Relaxed structures: Ta3Nb5P8

In Ta3Nb5P8, one P atom in 16 (site 4 of 8) was replaced by C, Ge or Bi. All runs used one cell of 32 atoms, in which the atoms and the lattice relaxed.

Ta3Nb5P8 (Cm), relaxed in HSE06:
{"group": "Cm", "cell": {"a": 15.1, "b": 3.318, "c": 11.826, "beta": 122.43}, "sites": [["Nb", "2a", 0.0625, 0, 0.3127], ["Nb", "2a", 0.0625, 0.5, 0.8125], ["Nb", "2a", 0.125, 0.5, 0.125], ["Nb", "2a", 0.3124, 0, 0.5627], ["Nb", "2a", 0.375, 0.5, 0.3749], ["P", "2a", 0.0204, 0.5, 0.4379], ["P", "2a", 0.0209, 0, 0.9381], ["P", "2a", 0.2081, 0.5, 0.3755], ["P", "2a", 0.2082, 0, 0.8753], ["P", "2a", 0.2707, 0.5, 0.688], ["P", "2a", 0.2707, 0, 0.1876], ["P", "2a", 0.458, 0.5, 0.6253], ["P", "2a", 0.4585, 0, 0.1257], ["Ta", "2a", 0.1247, 0, 0.6251], ["Ta", "2a", 0.3126, 0.5, 0.0623], ["Ta", "2a", 0.3751, 0, 0.8755]]}

C substituting for P (site 4 of 8) in Ta3Nb5P8 (Cm), 1 in 16, relaxed in r2SCAN:
32
Lattice="-0.0006 -6.6331 -0.0003 -7.5579 1.6576 0.0215 -1.1578 -1.6588 -9.9701" pbc="T T T"
P -1.864 -4.975 -9.361
P -1.859 -1.659 -9.357
Ta -7.603 -4.974 -8.838
P -5.115 -1.658 -8.756
P -5.101 -4.976 -8.723
Ta -7.623 -1.662 -8.71
Nb -3.304 -6.637 -8.11
Nb -3.304 -3.313 -8.108
P -7.238 -3.334 -6.869
P -7.24 0.016 -6.874
Ta -5.439 -4.981 -6.218
P -2.918 -4.977 -6.228
Ta -5.445 -1.655 -6.229
P -2.923 -1.657 -6.224
Nb -1.102 -6.637 -5.614
Nb -1.099 -3.314 -5.616
P -5.054 -3.314 -4.351
P -5.105 -0.004 -4.32
Nb -3.266 -4.987 -3.723
P -0.735 -4.976 -3.747
P -0.707 -1.657 -3.729
Nb -3.258 -1.647 -3.718
Nb -6.471 -4.901 -2.997
Nb -6.471 -1.735 -2.997
P -2.882 -3.333 -1.857
P -2.927 0.017 -1.811
Nb -0.985 -4.979 -1.247
C -6.11 -3.318 -1.209
Nb -1.108 -1.653 -1.241
P -6.164 -0.004 -1.206
Ta -4.438 -4.895 -0.654
Ta -4.428 -1.737 -0.655

C substituting for P (site 4 of 8) in Ta3Nb5P8 (Cm), 1 in 16, relaxed in PBEsol:
32
Lattice="-0.0008 -6.5995 -0.0002 -7.4859 1.649 -0.0055 -1.1822 -1.6503 -9.889" pbc="T T T"
P -1.886 -4.948 -9.289
P -1.879 -1.652 -9.285
Ta -7.569 -4.948 -8.785
P -5.081 -4.951 -8.666
Ta -7.588 -1.654 -8.66
P -5.096 -1.65 -8.707
Nb -3.306 -6.604 -8.049
Nb -3.306 -3.296 -8.047
P -7.195 -3.319 -6.837
P -7.198 0.017 -6.843
Ta -5.411 -4.956 -6.178
P -2.907 -4.952 -6.188
Ta -5.418 -1.646 -6.192
P -2.914 -1.648 -6.182
Nb -1.115 -6.604 -5.567
Nb -1.111 -3.296 -5.569
P -5.013 -3.296 -4.33
P -5.07 -0.006 -4.295
Nb -3.247 -4.964 -3.704
P -0.738 -4.951 -3.721
Nb -3.236 -1.637 -3.697
P -0.702 -1.649 -3.7
Nb -6.421 -4.875 -2.994
Nb -6.422 -1.728 -2.993
P -2.851 -3.318 -1.858
P -2.9 0.018 -1.806
Nb -0.983 -4.955 -1.239
C -6.064 -3.301 -1.224
Nb -1.105 -1.644 -1.234
P -6.107 -0.003 -1.224
Ta -4.398 -4.869 -0.664
Ta -4.388 -1.73 -0.666

C substituting for P (site 4 of 8) in Ta3Nb5P8 (Cm), 1 in 16, relaxed in HSE06:
32
Lattice="-0.0005 -6.6024 -0.0004 -7.5147 1.6501 0.0146 -1.1601 -1.6512 -9.9167" pbc="T T T"
P -1.869 -4.951 -9.315
P -1.864 -1.653 -9.311
Ta -7.572 -4.95 -8.795
P -5.077 -4.953 -8.678
Ta -7.591 -1.654 -8.669
P -5.09 -1.651 -8.712
Nb -3.292 -6.606 -8.068
Nb -3.293 -3.298 -8.066
P -7.207 -3.319 -6.834
P -7.21 0.016 -6.84
Ta -5.414 -4.958 -6.183
P -2.903 -4.955 -6.198
Ta -5.42 -1.647 -6.195
P -2.907 -1.649 -6.193
Nb -1.101 -6.606 -5.582
Nb -1.099 -3.298 -5.584
P -5.024 -3.299 -4.325
P -5.077 -0.004 -4.291
Nb -3.248 -4.964 -3.708
P -0.734 -4.954 -3.729
Nb -3.239 -1.639 -3.702
P -0.702 -1.649 -3.71
Nb -6.438 -4.877 -2.986
Nb -6.439 -1.728 -2.986
P -2.86 -3.319 -1.855
P -2.906 0.017 -1.809
Nb -0.981 -4.956 -1.242
C -6.083 -3.303 -1.216
Nb -1.103 -1.645 -1.236
P -6.134 -0.003 -1.209
Ta -4.411 -4.874 -0.657
Ta -4.4 -1.728 -0.658

Ge substituting for P (site 4 of 8) in Ta3Nb5P8 (Cm), 1 in 16, relaxed in r2SCAN:
32
Lattice="-0.0007 -6.6728 0.0004 -7.6121 1.6674 -0.0213 -1.2226 -1.6677 -10.0756" pbc="T T T"
P -1.915 -5.01 -9.456
P -1.917 -1.662 -9.457
Ta -7.724 -5.006 -8.791
P -5.19 -5.005 -8.829
Ta -7.719 -1.668 -8.839
P -5.182 -1.668 -8.815
Nb -3.362 -6.67 -8.193
Nb -3.363 -3.338 -8.193
P -7.328 -3.331 -6.944
P -7.326 -0.006 -6.942
Ta -5.511 -5.002 -6.318
P -2.98 -5.003 -6.308
Ta -5.511 -1.672 -6.313
P -2.978 -1.669 -6.31
Nb -1.163 -6.67 -5.673
Nb -1.163 -3.339 -5.673
P -5.143 -3.338 -4.424
P -5.122 0.001 -4.445
Nb -3.318 -5.002 -3.791
P -0.777 -5.003 -3.778
Nb -3.324 -1.672 -3.792
P -0.792 -1.669 -3.789
Nb -6.582 -5.035 -3.204
Nb -6.58 -1.638 -3.204
P -2.957 -3.33 -1.889
P -2.931 -0.007 -1.908
Nb -1.154 -5.002 -1.262
Ge -6.182 -3.337 -1.287
Nb -1.1 -1.671 -1.261
P -6.163 0 -1.288
Ta -4.331 -5.035 -0.612
Ta -4.332 -1.639 -0.613

Ge substituting for P (site 4 of 8) in Ta3Nb5P8 (Cm), 1 in 16, relaxed in PBEsol:
32
Lattice="-0.0009 -6.6354 0.0006 -7.5413 1.6578 -0.053 -1.2534 -1.6581 -9.9976" pbc="T T T"
P -1.938 -4.984 -9.392
P -1.939 -1.65 -9.393
P -5.173 -4.976 -8.779
Ta -7.689 -1.659 -8.795
P -5.165 -1.659 -8.763
Ta -7.693 -4.979 -8.747
Nb -3.368 -6.632 -8.136
Nb -3.368 -3.32 -8.137
P -7.289 -3.312 -6.916
P -7.287 -0.007 -6.913
Ta -5.489 -4.974 -6.285
P -2.975 -4.975 -6.27
Ta -5.489 -1.663 -6.279
P -2.971 -1.66 -6.272
Nb -1.18 -6.632 -5.627
Nb -1.18 -3.32 -5.627
P -5.111 -3.32 -4.405
P -5.087 0.002 -4.428
Nb -3.305 -4.973 -3.772
P -0.782 -4.975 -3.752
Nb -3.311 -1.664 -3.773
P -0.799 -1.659 -3.764
Nb -6.539 -5.009 -3.205
Nb -6.537 -1.627 -3.206
P -2.932 -3.311 -1.891
P -2.904 -0.007 -1.912
Nb -1.152 -4.974 -1.256
Ge -6.127 -3.319 -1.308
Nb -1.098 -1.662 -1.255
P -6.111 0 -1.308
Ta -4.293 -5.008 -0.624
Ta -4.294 -1.628 -0.624

Ge substituting for P (site 4 of 8) in Ta3Nb5P8 (Cm), 1 in 16, relaxed in HSE06:
32
Lattice="-0.0008 -6.6425 0.0006 -7.5677 1.6597 -0.0325 -1.2305 -1.6599 -10.0232" pbc="T T T"
P -1.925 -4.987 -9.413
P -1.926 -1.654 -9.414
Ta -7.696 -4.984 -8.754
P -5.168 -4.982 -8.788
Ta -7.691 -1.66 -8.802
P -5.16 -1.66 -8.773
Nb -3.355 -6.64 -8.153
Nb -3.355 -3.323 -8.153
P -7.3 -3.315 -6.913
P -7.297 -0.006 -6.91
Ta -5.488 -4.979 -6.288
P -2.968 -4.98 -6.279
Ta -5.488 -1.665 -6.282
P -2.965 -1.661 -6.281
Nb -1.167 -6.639 -5.641
Nb -1.166 -3.323 -5.641
P -5.118 -3.323 -4.399
P -5.095 0.001 -4.421
Nb -3.303 -4.979 -3.776
P -0.776 -4.98 -3.76
Nb -3.31 -1.665 -3.777
P -0.792 -1.661 -3.772
Nb -6.551 -5.013 -3.196
Nb -6.549 -1.63 -3.196
P -2.937 -3.315 -1.889
P -2.911 -0.007 -1.909
Nb -1.151 -4.98 -1.259
Ge -6.15 -3.322 -1.295
Nb -1.096 -1.664 -1.259
P -6.132 0 -1.296
Ta -4.305 -5.012 -0.617
Ta -4.306 -1.631 -0.618

Bi substituting for P (site 4 of 8) in Ta3Nb5P8 (Cm), 1 in 16, relaxed in r2SCAN:
32
Lattice="-0.0001 -6.7099 -0.0002 -7.6622 1.6774 -0.0309 -1.2432 -1.6779 -10.1478" pbc="T T T"
P -1.945 -5.035 -9.505
P -1.947 -1.675 -9.505
P -5.235 -5.035 -8.884
Ta -7.778 -1.676 -8.907
Ta -7.796 -5.034 -8.758
P -5.219 -1.677 -8.842
Nb -3.393 -6.707 -8.241
Nb -3.395 -3.359 -8.243
P -7.389 -3.334 -6.98
P -7.388 -0.021 -6.976
Ta -5.557 -5.028 -6.377
P -3.015 -5.031 -6.353
Ta -5.555 -1.682 -6.363
P -3.01 -1.68 -6.356
Nb -1.195 -6.707 -5.712
Nb -1.197 -3.359 -5.71
P -5.193 -3.359 -4.488
P -5.137 0.004 -4.521
Nb -3.353 -5.02 -3.825
P -0.806 -5.03 -3.812
Nb -3.365 -1.69 -3.832
P -0.842 -1.68 -3.83
Nb -6.66 -5.122 -3.332
Nb -6.657 -1.589 -3.331
P -2.927 -0.021 -1.96
P -2.973 -3.332 -1.902
Nb -1.245 -5.027 -1.276
Bi -6.202 -3.357 -1.32
Nb -1.092 -1.681 -1.273
P -6.167 -0.001 -1.328
Ta -4.267 -5.126 -0.582
Ta -4.27 -1.586 -0.578

Bi substituting for P (site 4 of 8) in Ta3Nb5P8 (Cm), 1 in 16, relaxed in PBEsol:
32
Lattice="0.0001 -6.6717 -0.0004 -7.5907 1.668 -0.0595 -1.2698 -1.6685 -10.0676" pbc="T T T"
P -1.963 -5.009 -9.438
P -1.967 -1.663 -9.439
Ta -7.743 -1.666 -8.86
P -5.214 -5.006 -8.833
P -5.199 -1.668 -8.784
Ta -7.759 -5.006 -8.713
Nb -3.395 -6.668 -8.183
Nb -3.396 -3.34 -8.185
P -7.348 -3.315 -6.947
P -7.346 -0.021 -6.941
Ta -5.534 -4.999 -6.343
P -3.007 -5.002 -6.313
Ta -5.53 -1.673 -6.325
P -3.002 -1.671 -6.317
Nb -1.209 -6.668 -5.663
Nb -1.212 -3.341 -5.663
P -5.162 -3.342 -4.467
P -5.1 0.006 -4.502
Nb -3.337 -4.989 -3.802
P -0.809 -5.001 -3.785
Nb -3.353 -1.682 -3.812
P -0.852 -1.671 -3.803
Nb -6.616 -5.094 -3.328
Nb -6.612 -1.579 -3.328
P -2.899 -0.022 -1.967
P -2.946 -3.312 -1.903
Nb -1.238 -4.998 -1.27
Bi -6.143 -3.337 -1.339
Nb -1.086 -1.671 -1.265
P -6.114 -0.001 -1.346
Ta -4.229 -5.098 -0.593
Ta -4.231 -1.576 -0.588

Bi substituting for P (site 4 of 8) in Ta3Nb5P8 (Cm), 1 in 16, relaxed in HSE06:
32
Lattice="-0.0001 -6.6768 -0.0002 -7.6171 1.6691 -0.0406 -1.249 -1.6696 -10.0931" pbc="T T T"
P -1.953 -5.011 -9.46
P -1.956 -1.666 -9.46
Ta -7.746 -1.668 -8.868
P -5.211 -5.01 -8.841
P -5.196 -1.669 -8.799
Ta -7.764 -5.01 -8.723
Nb -3.385 -6.674 -8.198
Nb -3.386 -3.342 -8.2
P -7.359 -3.318 -6.947
P -7.358 -0.021 -6.942
Ta -5.533 -5.003 -6.346
P -3.001 -5.006 -6.321
Ta -5.53 -1.674 -6.331
P -2.997 -1.671 -6.325
Nb -1.197 -6.674 -5.678
Nb -1.199 -3.342 -5.677
P -5.166 -3.342 -4.462
P -5.109 0.004 -4.495
Nb -3.337 -4.995 -3.808
P -0.804 -5.005 -3.793
Nb -3.349 -1.682 -3.815
P -0.841 -1.672 -3.811
Nb -6.626 -5.095 -3.318
Nb -6.623 -1.582 -3.317
P -2.907 -0.021 -1.96
P -2.951 -3.316 -1.902
Nb -1.235 -5.002 -1.273
Bi -6.169 -3.34 -1.325
Nb -1.087 -1.672 -1.271
P -6.137 -0.001 -1.334
Ta -4.245 -5.097 -0.588
Ta -4.247 -1.581 -0.584
